Relaxed structures: Sr5MgIn4

The outermost plane of In on both faces of a (110) film of Sr5MgIn4 was replaced by Al, Ga or Hg. The film has 30 atoms in its cell. They relaxed, at the in-plane lattice that an earlier step gave it.

A (110) film of Sr5MgIn4, about 9 Å thick, relaxed in PBEsol:
30
Lattice="19.937 0 0 0 5.7191 0 0 0 18.719" pbc="T T F"
Sr 0 2.86 6.472
Sr 3.899 2.86 6.458
Sr 7.782 2.86 6.466
Sr 12.155 2.86 6.466
Sr 16.038 2.86 6.458
In 2.001 0 6.577
In 5.811 0 6.575
In 14.126 0 6.575
In 17.936 0 6.577
Mg 9.969 0 6.763
Sr 0 0 9.359
Sr 3.901 0 9.359
Sr 7.769 0 9.359
Sr 12.168 0 9.359
Sr 16.036 0 9.359
In 1.96 2.86 9.359
In 5.862 2.86 9.359
Mg 9.969 2.86 9.359
In 14.075 2.86 9.359
In 17.977 2.86 9.359
Mg 9.969 0 11.956
In 2.001 0 12.142
In 5.811 0 12.144
In 14.126 0 12.144
In 17.936 0 12.142
Sr 0 2.86 12.247
Sr 3.899 2.86 12.261
Sr 7.782 2.86 12.253
Sr 12.155 2.86 12.253
Sr 16.038 2.86 12.261

A (110) film of Sr5MgIn4, about 9 Å thick, with Al for the outermost In, relaxed in PBEsol:
30
Lattice="19.937 0 0 0 5.7191 0 0 0 18.8033" pbc="T T F"
Sr 0 2.86 6.544
Sr 3.849 2.86 6.478
Sr 16.088 2.86 6.478
Sr 7.682 2.86 6.561
Sr 12.255 2.86 6.561
Al 2.155 0 6.672
Al 5.573 0 6.684
Al 14.364 0 6.684
Al 17.782 0 6.672
Mg 9.969 0 6.939
Sr 0 0 9.402
Sr 3.828 0 9.402
Sr 7.603 0 9.402
Sr 12.334 0 9.402
Sr 16.109 0 9.402
In 1.975 2.86 9.402
In 5.717 2.86 9.402
Mg 9.969 2.86 9.402
In 14.22 2.86 9.402
In 17.962 2.86 9.402
Mg 9.969 0 11.864
Al 2.155 0 12.131
Al 5.573 0 12.119
Al 14.364 0 12.119
Al 17.782 0 12.131
Sr 7.682 2.86 12.242
Sr 12.255 2.86 12.242
Sr 0 2.86 12.26
Sr 3.849 2.86 12.325
Sr 16.088 2.86 12.325

A (110) film of Sr5MgIn4, about 9 Å thick, with Ga for the outermost In, relaxed in PBEsol:
30
Lattice="19.937 0 0 0 5.7191 0 0 0 18.8033" pbc="T T F"
Sr 0 2.86 6.554
Sr 3.852 2.86 6.553
Sr 7.69 2.86 6.569
Sr 12.247 2.86 6.569
Sr 16.085 2.86 6.553
Ga 1.985 0 6.798
Ga 5.751 0 6.775
Ga 14.186 0 6.775
Ga 17.952 0 6.798
Mg 9.969 0 6.896
Sr 0 0 9.402
Sr 3.865 0 9.402
Sr 7.668 0 9.402
Sr 12.269 0 9.402
Sr 16.072 0 9.402
In 1.934 2.86 9.402
In 5.794 2.86 9.402
Mg 9.969 2.86 9.402
In 14.144 2.86 9.402
In 18.003 2.86 9.402
Mg 9.969 0 11.907
Ga 1.985 0 12.005
Ga 5.751 0 12.028
Ga 14.186 0 12.028
Ga 17.952 0 12.005
Sr 0 2.86 12.25
Sr 7.69 2.86 12.235
Sr 12.247 2.86 12.235
Sr 3.852 2.86 12.25
Sr 16.085 2.86 12.25

A (110) film of Sr5MgIn4, about 9 Å thick, with Hg for the outermost In, relaxed in PBEsol:
30
Lattice="19.937 0 0 0 5.7191 0 0 0 18.8033" pbc="T T F"
Sr 7.817 2.86 6.549
Sr 12.12 2.86 6.549
Sr 0 2.86 6.606
Sr 3.928 2.86 6.579
Sr 16.009 2.86 6.579
Hg 5.95 0 6.731
Hg 13.987 0 6.731
Hg 1.966 0 6.756
Mg 9.969 0 6.781
Hg 17.971 0 6.756
Sr 0 0 9.402
Sr 3.945 0 9.402
Sr 7.813 0 9.402
Sr 12.124 0 9.402
Sr 15.992 0 9.402
In 2.003 2.86 9.402
In 5.898 2.86 9.402
Mg 9.969 2.86 9.402
In 14.039 2.86 9.402
In 17.934 2.86 9.402
Hg 1.966 0 12.047
Mg 9.969 0 12.022
Hg 17.971 0 12.047
Hg 5.95 0 12.073
Hg 13.987 0 12.073
Sr 0 2.86 12.197
Sr 3.928 2.86 12.224
Sr 16.009 2.86 12.224
Sr 7.817 2.86 12.255
Sr 12.12 2.86 12.255
